Relaxed structures: TiAgZn6

In TiAgZn6, one Ti atom in 4 was replaced by Mg, Sc or Zr. All runs used one cell of 32 atoms, in which the atoms and the lattice relaxed.

TiAgZn6 (P4/mmm), relaxed in HSE06:
{"group": "P4/mmm", "cell": {"a": 4.133, "c": 7.13}, "sites": [["Ag", "1b", 0, 0, 0.5], ["Ti", "1a", 0, 0, 0], ["Zn", "1c", 0.5, 0.5, 0], ["Zn", "1d", 0.5, 0.5, 0.5], ["Zn", "4i", 0, 0.5, 0.246]]}

TiAgZn6 (P4/mmm), relaxed in HSEsol:
{"group": "P4/mmm", "cell": {"a": 4.076, "c": 7.032}, "sites": [["Ag", "1b", 0, 0, 0.5], ["Ti", "1a", 0, 0, 0], ["Zn", "1c", 0.5, 0.5, 0], ["Zn", "1d", 0.5, 0.5, 0.5], ["Zn", "4i", 0, 0.5, 0.247]]}

Mg substituting for Ti in TiAgZn6 (P4/mmm), 1 in 4, relaxed in r2SCAN:
{"group": "I4/mmm", "cell": {"a": 8.166, "c": 14.244}, "sites": [["Ag", "4d", 0, 0.5, 0.25], ["Ag", "4e", 0, 0, 0.2517], ["Mg", "2a", 0, 0, 0], ["Ti", "2b", 0, 0, 0.5], ["Ti", "4c", 0, 0.5, 0], ["Zn", "8f", 0.25, 0.25, 0.25], ["Zn", "8h", 0.2479, 0.2479, 0.5], ["Zn", "16n", 0, 0.2498, 0.3766], ["Zn", "16n", 0, 0.2537, 0.1271]]}

Mg substituting for Ti in TiAgZn6 (P4/mmm), 1 in 4, relaxed in PBEsol:
{"group": "I4/mmm", "cell": {"a": 8.114, "c": 14.181}, "sites": [["Ag", "4d", 0, 0.5, 0.25], ["Ag", "4e", 0, 0, 0.2518], ["Mg", "2a", 0, 0, 0], ["Ti", "2b", 0, 0, 0.5], ["Ti", "4c", 0, 0.5, 0], ["Zn", "8f", 0.25, 0.25, 0.25], ["Zn", "8h", 0.2477, 0.2477, 0.5], ["Zn", "16n", 0, 0.2499, 0.3764], ["Zn", "16n", 0, 0.2536, 0.1271]]}

Mg substituting for Ti in TiAgZn6 (P4/mmm), 1 in 4, relaxed in HSE06:
{"group": "I4/mmm", "cell": {"a": 8.302, "c": 14.307}, "sites": [["Ag", "4d", 0, 0.5, 0.25], ["Ag", "4e", 0, 0, 0.2503], ["Mg", "2a", 0, 0, 0], ["Ti", "2b", 0, 0, 0.5], ["Ti", "4c", 0, 0.5, 0], ["Zn", "8f", 0.25, 0.25, 0.25], ["Zn", "8h", 0.2471, 0.2471, 0.5], ["Zn", "16n", 0, 0.2487, 0.3775], ["Zn", "16n", 0, 0.2559, 0.1264]]}

Mg substituting for Ti in TiAgZn6 (P4/mmm), 1 in 4, relaxed in HSEsol:
{"group": "I4/mmm", "cell": {"a": 8.19, "c": 14.096}, "sites": [["Ag", "4d", 0, 0.5, 0.25], ["Ag", "4e", 0, 0, 0.2504], ["Mg", "2a", 0, 0, 0], ["Ti", "2b", 0, 0, 0.5], ["Ti", "4c", 0, 0.5, 0], ["Zn", "8f", 0.25, 0.25, 0.25], ["Zn", "8h", 0.247, 0.247, 0.5], ["Zn", "16n", 0, 0.2489, 0.3769], ["Zn", "16n", 0, 0.2556, 0.1268]]}

Sc substituting for Ti in TiAgZn6 (P4/mmm), 1 in 4, relaxed in r2SCAN:
{"group": "I4/mmm", "cell": {"a": 8.189, "c": 14.219}, "sites": [["Ag", "4d", 0, 0.5, 0.25], ["Ag", "4e", 0, 0, 0.2474], ["Sc", "2a", 0, 0, 0], ["Ti", "2b", 0, 0, 0.5], ["Ti", "4c", 0, 0.5, 0], ["Zn", "8f", 0.25, 0.25, 0.25], ["Zn", "8h", 0.2472, 0.2472, 0.5], ["Zn", "16n", 0, 0.2481, 0.3753], ["Zn", "16n", 0, 0.2559, 0.1263]]}

Sc substituting for Ti in TiAgZn6 (P4/mmm), 1 in 4, relaxed in PBEsol:
{"group": "I4/mmm", "cell": {"a": 8.137, "c": 14.13}, "sites": [["Ag", "4d", 0, 0.5, 0.25], ["Ag", "4e", 0, 0, 0.2475], ["Sc", "2a", 0, 0, 0], ["Ti", "2b", 0, 0, 0.5], ["Ti", "4c", 0, 0.5, 0], ["Zn", "8f", 0.25, 0.25, 0.25], ["Zn", "8h", 0.2474, 0.2474, 0.5], ["Zn", "16n", 0, 0.2483, 0.3752], ["Zn", "16n", 0, 0.2555, 0.1262]]}

Sc substituting for Ti in TiAgZn6 (P4/mmm), 1 in 4, relaxed in HSE06:
{"group": "I4/mmm", "cell": {"a": 8.306, "c": 14.332}, "sites": [["Ag", "4d", 0, 0.5, 0.25], ["Ag", "4e", 0, 0, 0.247], ["Sc", "2a", 0, 0, 0], ["Ti", "2b", 0, 0, 0.5], ["Ti", "4c", 0, 0.5, 0], ["Zn", "8f", 0.25, 0.25, 0.25], ["Zn", "8h", 0.2473, 0.2473, 0.5], ["Zn", "16n", 0, 0.2479, 0.3764], ["Zn", "16n", 0, 0.257, 0.1257]]}

Sc substituting for Ti in TiAgZn6 (P4/mmm), 1 in 4, relaxed in HSEsol:
{"group": "I4/mmm", "cell": {"a": 8.192, "c": 14.124}, "sites": [["Ag", "4d", 0, 0.5, 0.25], ["Ag", "4e", 0, 0, 0.2474], ["Sc", "2a", 0, 0, 0], ["Ti", "2b", 0, 0, 0.5], ["Ti", "4c", 0, 0.5, 0], ["Zn", "8f", 0.25, 0.25, 0.25], ["Zn", "8h", 0.2473, 0.2473, 0.5], ["Zn", "16n", 0, 0.2481, 0.3759], ["Zn", "16n", 0, 0.2565, 0.1261]]}

Zr substituting for Ti in TiAgZn6 (P4/mmm), 1 in 4, relaxed in r2SCAN:
{"group": "I4/mmm", "cell": {"a": 8.2, "c": 14.208}, "sites": [["Ag", "4d", 0, 0.5, 0.25], ["Ag", "4e", 0, 0, 0.2468], ["Ti", "2b", 0, 0, 0.5], ["Ti", "4c", 0, 0.5, 0], ["Zn", "8f", 0.25, 0.25, 0.25], ["Zn", "8h", 0.2467, 0.2467, 0.5], ["Zn", "16n", 0, 0.2483, 0.3749], ["Zn", "16n", 0, 0.257, 0.1265], ["Zr", "2a", 0, 0, 0]]}

Zr substituting for Ti in TiAgZn6 (P4/mmm), 1 in 4, relaxed in PBEsol:
{"group": "I4/mmm", "cell": {"a": 8.145, "c": 14.126}, "sites": [["Ag", "4d", 0, 0.5, 0.25], ["Ag", "4e", 0, 0, 0.2468], ["Ti", "2b", 0, 0, 0.5], ["Ti", "4c", 0, 0.5, 0], ["Zn", "8f", 0.25, 0.25, 0.25], ["Zn", "8h", 0.247, 0.247, 0.5], ["Zn", "16n", 0, 0.2482, 0.3748], ["Zn", "16n", 0, 0.2567, 0.1266], ["Zr", "2a", 0, 0, 0]]}

Zr substituting for Ti in TiAgZn6 (P4/mmm), 1 in 4, relaxed in HSE06:
{"group": "I4/mmm", "cell": {"a": 8.314, "c": 14.305}, "sites": [["Ag", "4d", 0, 0.5, 0.25], ["Ag", "4e", 0, 0, 0.2466], ["Ti", "2b", 0, 0, 0.5], ["Ti", "4c", 0, 0.5, 0], ["Zn", "8f", 0.25, 0.25, 0.25], ["Zn", "8h", 0.2472, 0.2472, 0.5], ["Zn", "16n", 0, 0.2483, 0.3762], ["Zn", "16n", 0, 0.2571, 0.1253], ["Zr", "2a", 0, 0, 0]]}

Zr substituting for Ti in TiAgZn6 (P4/mmm), 1 in 4, relaxed in HSEsol:
{"group": "I4/mmm", "cell": {"a": 8.202, "c": 14.107}, "sites": [["Ag", "4d", 0, 0.5, 0.25], ["Ag", "4e", 0, 0, 0.247], ["Ti", "2b", 0, 0, 0.5], ["Ti", "4c", 0, 0.5, 0], ["Zn", "8f", 0.25, 0.25, 0.25], ["Zn", "8h", 0.2472, 0.2472, 0.5], ["Zn", "16n", 0, 0.2484, 0.3756], ["Zn", "16n", 0, 0.257, 0.1259], ["Zr", "2a", 0, 0, 0]]}
